Crystal record: Mg4Zn3O7 (C2/m)

Mg4Zn3O7 was built from Mg4Zn3O7 (Cm; itself made from MgO by substitution) by rearranging the Mg and Zn atoms into a pattern of space group C2/m.

How was it computed?
Structure relaxed by PBEsol in the program VASP. Also run on that structure: the hybrid HSE06@PBE (GPAW). Relaxed separately: the machine-learned potential MACE-MPA-0.

Computing times, on virtual CPUs of a shared server
Method | k-points | One run
PBEsol (VASP) | 9×9×4 | not given
HSE06@PBE (GPAW) | 5×5×2 | 16 min on 8 CPUs
MACE-MPA-0 | n/a | under 1 s on 1 CPU
One run is the wall time to compute the 14-atom cell from scratch, at fixed geometry with those k-points, plus any analysis of its bands, orbitals and charges, which differs between methods.

Where are the atoms?
The crystal is monoclinic (C2/m). Its primitive cell in fractional coordinates:
a, b, c = 3, 6.696, 7.337 Å; α, β, γ = 111.31°, 90°, 102.94°
O 0.143 0.2861 0.9268
O 0.8587 0.7174 0.0689
O 0.571 0.142 0.2153
O 0.2867 0.5733 0.3574
O 0.9997 0.9994 0.4923
O 0.7149 0.4297 0.6421
O 0.43 0.86 0.7919
Mg 0.4268 0.8536 0.2829
Mg 0.1449 0.2898 0.4279
Mg 0.2848 0.5697 0.8563
Mg 0.0029 0.0058 0.0013
Zn 0.8597 0.7193 0.5747
Zn 0.7149 0.4297 0.1421
Zn 0.57 0.1401 0.7095

What does the calculation predict?
Property | PBEsol | HSE06@PBE | MACE-MPA-0
Band gap (eV) | 2.25 | 4.20 | n/a
Formation energy (eV/atom) | −2.212 | n/a | −2.239
Volume per atom (Å³) | 9.52 | n/a | 9.88
Bulk modulus (GPa) | n/a | n/a | 161

In PBEsol the gap is direct; the valence edge is mainly O p and Zn d; the conduction edge is mainly Zn s and O s. Local-orbital PBE+D3 in the program CP2K has no result, as it failed a test of convergence.

What has been measured?
The measured band gap is 5.242 eV at 0 K (Zhou et al., 2008; on samples of about this composition whose sites are disordered), while HSE06@PBE gives 4.20 eV.

What is known of its stability?
At 0 K, MACE-MPA-0 finds no imaginary vibration in a supercell of 28 atoms.